Relaxed structures: ScInO3

Films of ScInO3 with (0001) faces were cut to different thicknesses. Each has the bulk's composition, and bare surfaces. The in-plane lattice was held at the bulk's, and all atoms relaxed.

ScInO3 (R-3), relaxed in LDA:
{"group": "R-3", "cell": {"a": 5.361, "c": 14.193}, "sites": [["In", "6c", 0, 0, 0.3586], ["O", "18f", 0.009, 0.3026, 0.7522], ["Sc", "6c", 0, 0, 0.1455]]}

The (0001) surface of ScInO3 (R-3), 4.7 Å film, relaxed in LDA:
10
Lattice="5.361 0 0 -2.6805 4.6428 0 0 0 17.0144" pbc="T T F"
In 0 3.095 6.953
O 1.715 0.125 7.359
O 4.396 1.423 7.359
O 1.931 3.095 7.359
Sc 0 0 8.507
Sc 2.681 1.548 8.507
O 3.646 0.125 9.655
O 0.965 1.423 9.655
O 3.43 3.095 9.655
In 0 3.095 10.061

The (0001) surface of ScInO3 (R-3), 9.5 Å film, relaxed in LDA:
20
Lattice="5.361 0 0 -2.6805 4.6428 0 0 0 21.7455" pbc="T T F"
O 1.778 0.201 7.329
O 4.298 1.439 7.329
O 1.966 3.003 7.329
In 0 3.095 7.279
Sc 0 0 8.18
Sc 2.681 1.548 8.624
O 0.817 1.432 9.604
O -1.849 3.219 9.604
O 1.032 4.634 9.604
In 0 3.095 10.632
In 0 0 11.113
O -0.817 1.663 12.141
O 1.649 3.104 12.141
O -0.832 4.519 12.141
Sc 2.681 1.548 13.122
Sc 0 3.095 13.566
O 3.395 0.093 14.416
O 1.063 1.656 14.416
O 3.583 2.894 14.416
In 0 0 14.467

The (0001) surface of ScInO3 (R-3), 14.2 Å film, relaxed in LDA:
30
Lattice="5.361 0 0 -2.6805 4.6428 0 0 0 26.4765" pbc="T T F"
In 0 3.095 7.203
O 1.774 0.194 7.328
O 4.306 1.44 7.328
O 1.961 3.01 7.328
Sc 0 0 8.213
Sc 2.681 1.548 8.619
O 3.725 0.022 9.619
O 0.837 1.406 9.619
O 3.479 3.215 9.619
In 0 3.095 10.566
In 0 0 11.186
O -0.826 1.718 12.093
O 1.605 3.069 12.093
O -0.779 4.499 12.093
Sc 2.681 1.548 12.914
Sc 0 3.095 13.563
O 3.46 0.144 14.383
O 1.075 1.574 14.383
O 3.506 2.924 14.383
In 0 0 15.29
In 2.681 1.548 15.911
O -0.799 1.428 16.857
O 1.844 3.237 16.857
O -1.045 4.621 16.857
Sc 0 3.095 17.858
Sc 0 0 18.263
O 0.719 1.633 19.148
O -1.626 3.203 19.148
O 0.907 4.449 19.148
In 2.681 1.548 19.273

The (0001) surface of ScInO3 (R-3), 18.9 Å film, relaxed in LDA:
40
Lattice="5.361 0 0 -2.6805 4.6428 0 0 0 31.2076" pbc="T T F"
In 0 3.095 7.206
O 1.774 0.194 7.33
O 4.306 1.44 7.33
O 1.961 3.009 7.33
Sc 0 0 8.213
Sc 2.681 1.548 8.621
O 3.725 0.02 9.62
O 0.836 1.407 9.62
O 3.481 3.215 9.62
In 0 3.095 10.569
In 0 0 11.183
O -0.825 1.715 12.097
O 1.608 3.071 12.097
O -0.783 4.5 12.097
Sc 2.681 1.548 12.932
Sc 0 3.095 13.556
O 3.439 0.144 14.394
O 1.086 1.593 14.394
O 3.517 2.906 14.394
In 0 0 15.239
In 2.681 1.548 15.969
O -0.758 1.403 16.813
O 1.844 3.284 16.813
O -1.086 4.598 16.813
Sc 0 3.095 17.652
Sc 0 0 18.275
O 0.783 1.691 19.11
O -1.608 3.119 19.11
O 0.825 4.476 19.11
In 2.681 1.548 20.024
In 0 3.095 20.638
O 1.845 0.141 21.588
O 4.317 1.527 21.588
O 1.88 2.975 21.588
Sc 0 0 22.587
Sc 2.681 1.548 22.995
O 3.735 0.108 23.877
O 0.906 1.354 23.877
O 3.4 3.181 23.877
In 0 3.095 24.002
